Relaxed structures: LaYC2I2

Sheets with different numbers of (001) layers were taken from layered LaYC2I2, stacked as in the bulk. Indices refer to the conventional cell of the ordered crystal (Cm). Each sheet stands free in vacuum, and its atoms and in-plane lattice relaxed.

A sheet of LaYC2I2 (Cm), 1 layer, relaxed in PBE+D3(BJ) (GPAW):
6
Lattice="3.972 0 0 -1.986 3.6915 0 0 0 20.1647" pbc="T T F"
I 1.986 2.189 6.487
Y 0 0.987 8.551
C 0 3.107 9.549
C 1.986 0.583 10.169
La 1.986 2.721 11.449
I 0 1.488 13.682

A sheet of LaYC2I2 (Cm), 2 layers, relaxed in PBE+D3(BJ) (GPAW):
12
Lattice="3.9687 0 0 -1.9843 3.6887 0 0 0 30.7115" pbc="T T F"
I 1.984 2.185 6.47
Y 0 0.984 8.534
C 0 3.104 9.531
C 1.984 0.582 10.154
La 1.984 2.719 11.433
I 0 1.486 13.662
I 1.984 2.844 17.056
Y 0 1.642 19.113
C 1.984 0.073 20.111
C 1.984 1.239 20.734
La 1.984 3.378 22.013
I 0 2.145 24.247
